TaWCuAl (P4mm)

This crystal was derived from TaRuCuAl (P4mm; itself made from RuAl by substitution) by replacing Ru by W.

Method
Structure relaxed by r2SCAN in our DFT code. Relaxed separately: PBEsol (our DFT code).

Computing times, on virtual CPUs of a shared Intel Xeon (Granite Rapids) server
Method | k-points | One run
r2SCAN (our DFT code) | 12×12×5 | 88 s on 1 CPU
r2SCAN (VASP) | 12×12×5 | not given
PBEsol (our DFT code) | 12×12×5 | 47 s on 1 CPU
r2SCAN+SOC (our DFT code) | 12×12×5 | 2.2 min on 2 CPUs
One run is the wall time to compute the 4-atom cell from scratch, at fixed geometry with those k-points, plus any analysis of its bands, orbitals and charges, which differs between methods.

The cell's proportions changed by 22% as it relaxed. The plasma energy is the unscreened one, from the bands' slopes on the Fermi surface, which was sampled on a fine grid of its own, and not on the k-mesh. It is not the plasmon's energy, which is shifted by transitions between bands. Among metals that have been measured, Drude fits to optical data mostly come within 10% of such values for simple and noble metals. They are up to about 40% lower for transition metals and their compounds, and lower still for strongly correlated ones. The mean over directions is a root mean square, and can be far from the value in any one direction: here the values in the basal plane and along c differ by a factor of up to 2.3. Spin-orbit coupling can matter with Ta and W: in tests on metals with 5d elements, it lowered the plasma energy by 5% typically and 17% at most. The product ρλ of resistivity and mean free path follows from the Fermi surface alone, which was sampled on a fine grid of its own, and not on the k-mesh. It assumes one mean free path λ for all electrons, and gives neither ρ nor λ by itself. The smaller it is, the less resistivity a thin film's or wire's surfaces add. As a guide to real films it is rough: among metals that have been measured, fits to resistivity against thickness match it for some, and are larger for most, at times tenfold. The mean over directions is a harmonic one, and can be far from the value in any one direction: here the values in the basal plane and along c differ by a factor of up to 5.2. Spin-orbit coupling can matter with Ta and W: in tests on W and Pt, it raised ρλ by 10 to 25%.

Structure
{"space_group": "P4mm (No. 99)", "abc_angstrom": [3.272, 3.272, 5.782], "angles": [90, 90, 90], "sites": [["Al", "1a", 0, 0, 0.4937], ["Cu", "1b", 0.5, 0.5, 0.2636], ["W", "1b", 0.5, 0.5, 0.7566], ["Ta", "1a", 0, 0, 0.9861]]}

Properties
Property | r2SCAN | PBEsol
Formation energy (eV/atom) | 0.068 | 0.071
Volume per atom (Å³) | 15.47 | 15.28
Drude plasma energy (mean over directions), in eV | 3.91 | 3.85
Resistivity times mean free path, ρλ (mean over directions), in 10⁻¹⁶ Ω m² | 13.5 | 13.1

It has no band gap in r2SCAN, and the states at the Fermi level are mainly W d and Ta d.

Stability
At 0 K, the machine-learned potential PET-OMAD-S finds a vibration that is very soft or unstable. In r2SCAN it is unstable against its elements.